Trigonal Mo4S3Se2Te3 from first principles

The starting structure is that of MoS2 (P6_3/mmc), with 1/4 of the S replaced by Se and 3/8 of the S replaced by Te in one ordered arrangement.

The geometry is from PBE+D3(BJ) (GPAW, 550 eV cutoff) under symmetry constraints.

Computing times, on virtual CPUs of a shared server
Method | k-points | One run
PBE+D3(BJ) (GPAW) | 8×8×1 | 67 s on 8 CPUs
One run is the wall time to compute the 12-atom cell from scratch, at fixed geometry with those k-points, plus any analysis of its bands, orbitals and charges, which differs between methods.

The formation energy's elemental references include the S8 molecule.

data_Mo4S3Se2Te3
_symmetry_space_group_name_H-M 'P3m1'
_symmetry_Int_Tables_number 156
_cell_length_a 3.302
_cell_length_b 3.302
_cell_length_c 25.646
_cell_angle_alpha 90
_cell_angle_beta 90
_cell_angle_gamma 120
loop_
_atom_site_label
_atom_site_fract_x
_atom_site_fract_y
_atom_site_fract_z
S1 0.3333 0.6667 0.3173
S2 0 0 0.6862
S3 0 0 0.5682
Se1 0.3333 0.6667 0.8012
Se2 0.3333 0.6667 0.9311
Mo1 0.3333 0.6667 0.1259
Mo2 0 0 0.3751
Mo3 0.3333 0.6667 0.6271
Mo4 0 0 0.8661
Te1 0 0 0.1999
Te2 0.3333 0.6667 0.4498
Te3 0 0 0.0522

At 0 K, PBE+D3(BJ) in the program VASP finds no imaginary vibration at the zone centre.

Property | PBE+D3(BJ)
Formation energy (eV/atom) | −0.612